Computed properties of GaB7N4As4 (Pmm2)

GaB7N4As4 was derived from AlB7N4P4 (Pmm2; itself made from BN by substitution) by replacing Al by Ga, then replacing P by As.

Structure relaxed by rev-vdW-DF2 in the program VASP.

Computing times, on virtual CPUs of a shared server
Method | k-points | One run
rev-vdW-DF2 (VASP) | 6×5×7 | 3.1 min on 8 CPUs
One run is the wall time to compute the 16-atom cell from scratch, at fixed geometry with those k-points, plus any analysis of its bands, orbitals and charges, which differs between methods.

A machine-learned potential finds that this structure, once disturbed, distorts and gains at least 139 meV per atom. The density of states is a broadened average over interpolated bands, and can be 20% or more from the value at the Fermi level itself.

The crystal is orthorhombic (Pmm2). Its primitive cell in POSCAR format:
GaB7N4As4
1.0
6.1026 0 0
0 6.7257 0
0 0 5.2986
B N Ga As
7 4 1 4
Direct
0.7956 0 0.9876
0.7798 0.5 0.9555
0.5 0 0.497
0.5 0.5 0.5656
0.2044 0 0.9876
0.2202 0.5 0.9555
0 0 0.5807
0.272 0.5 0.6818
0 0.5 0.0793
0 0 0.8513
0.728 0.5 0.6818
0 0.5 0.4622
0.5 0.5 0.1758
0.5 0 0.8484
0.2312 0 0.345
0.7688 0 0.345

Method | Formation energy (eV/atom) | Volume per atom (Å³) | Density of states within 0.4 eV of E_F (states/eV per atom)
rev-vdW-DF2 | −0.067 | 13.59 | 0.05

It has no band gap in rev-vdW-DF2, and the states at the Fermi level are mainly As p and B p.